Relaxed structures: C

A uniaxial stress strained a sheet of pure C in its plane, at right angles to a shortest lattice vector. Positive strain is tensile. The atoms and the rest of the lattice relaxed, so that the only stress is the imposed one.

A sheet of C, -1% uniaxial strain in its plane, at right angles to a shortest lattice vector, relaxed in PBE (Quantum ESPRESSO) (doubtful: the k-mesh, or the interpolation on it, may be too coarse):
2
Lattice="0 2.4729 0 -2.1141 -1.2365 0 0 0 13" pbc="T T F"
C 0 0 6.5
C -0.705 1.236 6.5

A sheet of C, -0.5% uniaxial strain in its plane, at right angles to a shortest lattice vector, relaxed in PBE (Quantum ESPRESSO) (doubtful: the k-mesh, or the interpolation on it, may be too coarse):
2
Lattice="0 2.4708 0 -2.1248 -1.2354 0 0 0 13" pbc="T T F"
C -2.124 1.235 6.5
C -0.709 1.235 6.5

A sheet of C, +0.5% uniaxial strain in its plane, at right angles to a shortest lattice vector, relaxed in PBE (Quantum ESPRESSO) (doubtful: the k-mesh, or the interpolation on it, may be too coarse):
2
Lattice="0 2.4609 0 -2.1461 -1.2305 0 0 0 13" pbc="T T F"
C -0.001 0 6.5
C -0.714 1.23 6.5

A sheet of C, +1% uniaxial strain in its plane, at right angles to a shortest lattice vector, relaxed in PBE (Quantum ESPRESSO) (doubtful: the k-mesh, or the interpolation on it, may be too coarse):
2
Lattice="0 2.459 0 -2.1568 -1.2295 0 0 0 13" pbc="T T F"
C 0 0 6.5
C -0.719 1.23 6.5

A sheet of C, +1% uniaxial strain in its plane, at right angles to a shortest lattice vector, other dimensions held, relaxed in PBE (Quantum ESPRESSO) (doubtful: the k-mesh, or the interpolation on it, may be too coarse):
2
Lattice="0 2.4658 0 -2.1568 -1.2329 0 0 0 13" pbc="T T F"
C -0.001 0 6.5
C -0.718 1.233 6.5
